Relaxed structures: SnSi3C2Ge2

The amount of P in SnSi3C2Ge2 was varied, by putting it in place of one C atom (next to 4 Si) in cells of 32 and 16 atoms. In each cell the atoms and the lattice relaxed.

SnSi3C2Ge2 (R3m), relaxed in PBE (CP2K):
{"group": "R3m", "cell": {"a": 3.664, "c": 36.285}, "sites": [["C", "3a", 0, 0, 0.2562], ["C", "3a", 0, 0, 0.7497], ["Ge", "3a", 0, 0, 0.0017], ["Ge", "3a", 0, 0, 0.4953], ["Si", "3a", 0, 0, 0.0679], ["Si", "3a", 0, 0, 0.3083], ["Si", "3a", 0, 0, 0.8023], ["Sn", "3a", 0, 0, 0.5685]]}

P substituting for C (next to 4 Si) in SnSi3C2Ge2 (R3m), 12.5% P, relaxed in PBEsol (VASP):
{"group": "R3m", "cell": {"a": 7.352, "c": 35.858}, "sites": [["C", "3a", 0, 0, 0.7462], ["C", "9b", 0.0027, 0.5014, 0.7436], ["C", "9b", 0.0319, 0.5159, 0.2509], ["Ge", "3a", 0, 0, 0.502], ["Ge", "3a", 0, 0, 0.9948], ["Ge", "9b", 0.0109, 0.5054, 0.5051], ["Ge", "9b", 0.1694, 0.3389, 0.333], ["P", "3a", 0, 0, 0.253], ["Si", "3a", 0, 0, 0.1907], ["Si", "3a", 0, 0, 0.6944], ["Si", "3a", 0, 0, 0.9272], ["Si", "9b", 0.0056, 0.5028, 0.6907], ["Si", "9b", 0.0085, 0.5042, 0.1981], ["Si", "9b", 0.1935, 0.3869, 0.2676], ["Sn", "3a", 0, 0, 0.4293], ["Sn", "9b", 0.0002, 0.5001, 0.4317]]}

P substituting for C (next to 4 Si) in SnSi3C2Ge2 (R3m), 12.5% P, relaxed in PBE (CP2K):
{"group": "R3m", "cell": {"a": 7.47, "c": 36.209}, "sites": [["C", "3a", 0, 0, 0.2544], ["C", "9b", 0.1679, 0.3358, 0.5903], ["C", "9b", 0.1866, 0.3732, 0.0828], ["Ge", "3a", 0, 0, 0.0043], ["Ge", "3a", 0, 0, 0.4979], ["Ge", "9b", 0.0059, 0.5029, 0.0001], ["Ge", "9b", 0.1719, 0.3439, 0.8275], ["P", "3a", 0, 0, 0.7473], ["Si", "3a", 0, 0, 0.0721], ["Si", "3a", 0, 0, 0.3059], ["Si", "3a", 0, 0, 0.8093], ["Si", "9b", 0.0542, 0.5271, 0.0658], ["Si", "9b", 0.1691, 0.3382, 0.6428], ["Si", "9b", 0.1718, 0.3436, 0.1351], ["Sn", "3a", 0, 0, 0.5707], ["Sn", "9b", 0.167, 0.334, 0.9016]]}

P substituting for C (next to 4 Si) in SnSi3C2Ge2 (R3m), 25% P, relaxed in PBEsol (VASP):
16
Lattice="-3.6962 0 0 1.8481 -3.201 0 1.8481 -1.067 24.346" pbc="T T T"
Si 0 -2.134 0.777
C 0 -2.134 2.677
Sn -1.848 -1.067 3.355
Ge -1.848 -1.067 6.008
Si 1.848 -3.201 6.892
P 1.848 -3.201 9.176
Si 0 -2.134 10.014
Ge 0 -2.134 12.364
Si -1.848 -1.067 13.278
C -1.848 -1.067 15.157
Sn 1.848 -3.201 15.889
Ge 1.848 -3.201 18.504
Si 0 -2.134 19.416
C 0 -2.134 21.316
Si -1.848 -1.067 21.826
Ge -1.848 -1.067 24.204

P substituting for C (next to 4 Si) in SnSi3C2Ge2 (R3m), 25% P, relaxed in PBE (CP2K):
16
Lattice="-3.7714 0 0 1.8857 -3.2661 0 1.8857 -1.0887 24.4345" pbc="T T T"
Si 0 -2.177 0.786
C 0 -2.177 2.697
Sn -1.886 -1.089 3.396
Ge -1.886 -1.089 6.098
Si 1.886 -3.266 6.962
P 1.886 -3.266 9.251
Si 0 -2.177 9.994
Ge 0 -2.177 12.38
Si -1.886 -1.089 13.277
C -1.886 -1.089 15.161
Sn 1.886 -3.266 15.919
Ge 1.886 -3.266 18.58
Si 0 -2.177 19.474
C 0 -2.177 21.38
Si -1.886 -1.089 21.911
Ge -1.886 -1.089 24.32
